Relaxed structures: NiAl

A uniaxial stress strained NiAl along [001]. Positive strain is tensile. The atoms and the rest of the lattice relaxed, so that the only stress is the imposed one.

NiAl (Pm-3m), +1.2% uniaxial strain along [001], relaxed in PBEsol (VASP):
{"group": "P4/mmm", "cell": {"a": 2.85, "c": 2.896}, "sites": [["Al", "1a", 0, 0, 0], ["Ni", "1d", 0.5, 0.5, 0.5]]}

NiAl (Pm-3m), +2.4% uniaxial strain along [001], relaxed in PBEsol (VASP):
{"group": "P4/mmm", "cell": {"a": 2.837, "c": 2.931}, "sites": [["Al", "1a", 0, 0, 0], ["Ni", "1d", 0.5, 0.5, 0.5]]}

NiAl (Pm-3m), +3.6% uniaxial strain along [001], relaxed in PBEsol (VASP):
{"group": "P4/mmm", "cell": {"a": 2.824, "c": 2.965}, "sites": [["Al", "1a", 0, 0, 0], ["Ni", "1d", 0.5, 0.5, 0.5]]}

NiAl (Pm-3m), +3.6% uniaxial strain along [001], other dimensions held, relaxed in PBEsol (VASP):
{"group": "P4/mmm", "cell": {"a": 2.862, "c": 2.965}, "sites": [["Al", "1a", 0, 0, 0], ["Ni", "1d", 0.5, 0.5, 0.5]]}
